MgMnSeTe (Pmm2)

This crystal was built from MgZnSeTe (Pmm2; itself made from ZnTe by substitution) by replacing Zn by Mn.

Method
The geometry is from PBEsol (Quantum ESPRESSO, 45 Ry cutoff) under symmetry constraints. Single-point runs followed with the hybrid HSE06 (VASP). Values from PBEsol+U (VASP; U = 3.9 eV on Mn d, U = 5 eV on Zn d) follow a separate relaxation.

Computing times, on virtual CPUs of a shared AMD EPYC server
Method | k-points | One run
PBEsol (Quantum ESPRESSO) | 7×7×5 | 2.8 min on 2 CPUs
PBEsol+U (VASP) | 7×7×5 | not given
r2SCAN (GPAW) | 7×7×5 | not given
HSE06 (VASP) | 4×4×3 | not given
One run is the wall time to compute the 4-atom cell from scratch, at fixed geometry with those k-points, plus any analysis of its bands, orbitals and charges, which differs between methods.

Spin-orbit coupling is left out of the properties listed below, though the crystal holds Te. The formation energy's elemental references include antiferromagnetic fcc Mn. Bulk MgMnSeTe was computed with parallel spins. At its relaxed geometry under PBEsol, the lower of two antiparallel starts ends about 135 meV per magnetic atom lower, so the moment, gap and stability given are not the ground state's.

Structure
The crystal is orthorhombic, Pmm2 (No. 25), with a = 4.325 Å, b = 4.344 Å, c = 6.037 Å. Its sites are Mg 1d (1/2, 1/2, 0.976); Mn 1a (0, 0, 0.525); Se 1b (0, 1/2, 0.740); Te 1c (1/2, 0, 0.259). Mg has 2 Se at 2.59 and 2 Te at 2.76 Å; Mn has 2 Se at 2.53 and 2 Te at 2.69 Å.

Stability
At 0 K, PBEsol finds no imaginary vibration at the zone centre.

Properties
Band gap (eV): PBEsol gives 0.55, HSE06 gives 2.04, PBEsol+U gives 1.20
Formation energy (eV/atom): PBEsol gives −0.525
Spin moment per atom (μB): PBEsol gives 1.25, HSE06 gives 1.25, PBEsol+U gives 1.25
Volume per atom (Å³): PBEsol gives 28.35, PBEsol+U gives 29.25
Bulk modulus (GPa): PBEsol gives 46, PBEsol+U gives 44
Harmonic-mean electron mass (m_e): PBEsol gives 1.404, PBEsol+U gives 0.146

In PBEsol the valence edge is mainly Te p and Mn d; the conduction edge is mainly Mn d.